Relaxed structures: ThCoSi3

One point defect at a time was put into ThCoSi3: Co vacancy; Th-on-Co antisite. The perfect cell has 25 atoms. Its lattice was held, and the atoms relaxed.

ThCoSi3 (I4mm), relaxed in r2SCAN+rVV10:
{"group": "I4mm", "cell": {"a": 4.149, "c": 9.418}, "sites": [["Co", "2a", 0, 0, 0.3365], ["Si", "2a", 0, 0, 0.5768], ["Si", "4b", 0, 0.5, 0.2377], ["Th", "2a", 0, 0, 0.9963]]}

A neutral Co vacancy in ThCoSi3 (I4mm), 25-atom cell, relaxed in r2SCAN:
{"group": "I4", "cell": {"a": 9.3, "c": 9.437}, "sites": [["Co", "8c", 0.1015, 0.7007, 0.3631], ["Si", "2a", 0, 0, 0.6197], ["Si", "4b", 0, 0.5, 0.4621], ["Si", "8c", 0.0988, 0.1967, 0.9627], ["Si", "8c", 0.0991, 0.6994, 0.1219], ["Si", "8c", 0.0995, 0.2017, 0.4626], ["Th", "2a", 0, 0, 0.2077], ["Th", "8c", 0.1005, 0.7013, 0.7048]]}

A neutral Co vacancy in ThCoSi3 (I4mm), 25-atom cell, relaxed in PBEsol:
{"group": "I4", "cell": {"a": 9.242, "c": 9.384}, "sites": [["Co", "8c", 0.1028, 0.7011, 0.3629], ["Si", "2a", 0, 0, 0.633], ["Si", "4b", 0, 0.5, 0.4613], ["Si", "8c", 0.0963, 0.1925, 0.9588], ["Si", "8c", 0.0983, 0.2005, 0.4638], ["Si", "8c", 0.0995, 0.6998, 0.1216], ["Th", "2a", 0, 0, 0.2084], ["Th", "8c", 0.1018, 0.6993, 0.7049]]}

A neutral Co vacancy in ThCoSi3 (I4mm), 25-atom cell, relaxed in r2SCAN+rVV10:
{"group": "I4", "cell": {"a": 9.278, "c": 9.418}, "sites": [["Co", "8c", 0.1019, 0.7007, 0.3629], ["Si", "2a", 0, 0, 0.6214], ["Si", "4b", 0, 0.5, 0.462], ["Si", "8c", 0.0981, 0.1955, 0.962], ["Si", "8c", 0.0991, 0.6995, 0.1217], ["Si", "8c", 0.0994, 0.2018, 0.4629], ["Th", "2a", 0, 0, 0.2088], ["Th", "8c", 0.1008, 0.7009, 0.705]]}

A neutral Th-on-Co antisite in ThCoSi3 (I4mm), 25-atom cell, relaxed in r2SCAN:
{"group": "I4", "cell": {"a": 9.3, "c": 9.437}, "sites": [["Co", "8c", 0.0956, 0.6969, 0.3694], ["Si", "2a", 0, 0, 0.5203], ["Si", "4b", 0, 0.5, 0.4683], ["Si", "8c", 0.0989, 0.7028, 0.133], ["Si", "8c", 0.1043, 0.2136, 0.9789], ["Si", "8c", 0.1149, 0.2232, 0.4616], ["Th", "2a", 0, 0, 0.2126], ["Th", "2a", 0, 0, 0.8099], ["Th", "8c", 0.0963, 0.6913, 0.706]]}

A neutral Th-on-Co antisite in ThCoSi3 (I4mm), 25-atom cell, relaxed in PBEsol:
{"group": "I4", "cell": {"a": 9.242, "c": 9.384}, "sites": [["Co", "8c", 0.0966, 0.6974, 0.37], ["Si", "2a", 0, 0, 0.5183], ["Si", "4b", 0, 0.5, 0.4681], ["Si", "8c", 0.0985, 0.7026, 0.1344], ["Si", "8c", 0.1027, 0.2117, 0.9786], ["Si", "8c", 0.1151, 0.2246, 0.4613], ["Th", "2a", 0, 0, 0.2115], ["Th", "2a", 0, 0, 0.8064], ["Th", "8c", 0.0966, 0.6927, 0.7064]]}

A neutral Th-on-Co antisite in ThCoSi3 (I4mm), 25-atom cell, relaxed in r2SCAN+rVV10:
{"group": "I4", "cell": {"a": 9.278, "c": 9.418}, "sites": [["Co", "8c", 0.0957, 0.697, 0.3691], ["Si", "2a", 0, 0, 0.5208], ["Si", "4b", 0, 0.5, 0.4683], ["Si", "8c", 0.0987, 0.7027, 0.1328], ["Si", "8c", 0.1044, 0.2136, 0.979], ["Si", "8c", 0.1149, 0.2233, 0.4614], ["Th", "2a", 0, 0, 0.213], ["Th", "2a", 0, 0, 0.8101], ["Th", "8c", 0.0961, 0.692, 0.7063]]}
